Computed properties of AgBGeSe4 (I-4)

AgBGeSe4 was derived from AgBGeO4 (I-4) by replacing O by Se.

HSE06: hybrid DFT (VASP), gave the structure
r2SCAN: meta-GGA DFT (VASP), relaxed for itself
MACE-MPA-0+D3(BJ): machine-learned potential, relaxed for itself

Computing times, on virtual CPUs of a shared Intel Xeon server
Method | k-points | One run
HSE06 (VASP) | 3×3×3 | 6.6 min on 2 CPUs
r2SCAN (VASP) | 6×6×6 | 3.8 min on 1 CPU
SCAN (VASP) | 6×6×6 | 4.4 min on 1 CPU
DD-RSH-CAM (VASP) | 3×3×3 | 2.7 min on 6 CPUs
HSE06+BSE (VASP) | 6×6×6 | 27 min on 16 CPUs
MACE-MPA-0+D3(BJ) | n/a | under 1 s on 1 CPU
One run is the wall time to compute the 7-atom cell from scratch, at fixed geometry with those k-points, plus any analysis of its bands, orbitals and charges, which differs between methods. One run of DD-RSH-CAM (VASP) leaves out the run for its permittivity. Semilocal runs correct the energies, forces and stresses of HSE06 (VASP) for a coarse k-mesh, and a single run's time leaves them out. The time of a method with +BSE in its name includes its semilocal bands and screening, but not the run whose gap it borrows.

Optical values are for the mean permittivity over polarisations, from direct transitions, broadened by 0.1 eV or more, and lack excitons, local fields and phonons. They have a k-mesh of their own (12×12×12), which can leave them a few per cent off. For HSE06 they come from its own bands, often on a coarser mesh. The onset of absorption is not the band gap. In tests on known crystals, it was typically 23% too low in PBEsol and 8% too low in r2SCAN, but 9% too high with the hybrid HSE06. In tests on transparent crystals, the index at 589 nm was typically 11% too high in PBEsol and 6% too high in r2SCAN, and 3 or 4% off with the hybrid HSE06. The HSE06 k-mesh is coarse, which can put its gap about 0.05 eV off.

The crystal is tetragonal (I-4). Its primitive cell in POSCAR format:
AgBGeSe4
1.0
-2.9441 2.9441 4.7266
2.9441 -2.9441 4.7266
2.9441 2.9441 -4.7266
B Se Ge Ag
1 4 1 1
Direct
0.25 0.75 0.5
0.1532 0.617 0.0644
0.383 0.4475 0.5363
0.5525 0.0888 0.9356
0.9112 0.8468 0.4637
0.5 0.5 0
0 0 0

Ag has 4 Se at 2.64 Å; Ge has 4 Se at 2.39 Å; B has 4 Se at 2.06 Å.

Band gap (eV): HSE06 gives 2.36, r2SCAN gives 1.64
Formation energy (eV/atom): HSE06 gives −0.252, r2SCAN gives −0.233, MACE-MPA-0+D3(BJ) gives −0.173
Volume per atom (Å³): HSE06 gives 23.41, r2SCAN gives 23.39, MACE-MPA-0+D3(BJ) gives 22.70
Onset of strong absorption (10 per μm), in eV: HSE06 gives 2.70, r2SCAN gives 2.02
Reflectance at 589 nm (%): HSE06 gives 24.4, r2SCAN gives 35.2
Refractive index at 589 nm: HSE06 gives 2.96, r2SCAN gives 3.79

In HSE06 the gap is indirect; the conduction edge is mainly Se p, Se s, Ag s and Ge s. VdW-DF2 in the program VASP disagrees on the volume per atom, giving 26.22 Å³.

At 0 K, MACE-MPA-0+D3(BJ) finds no imaginary vibration in a supercell of 56 atoms.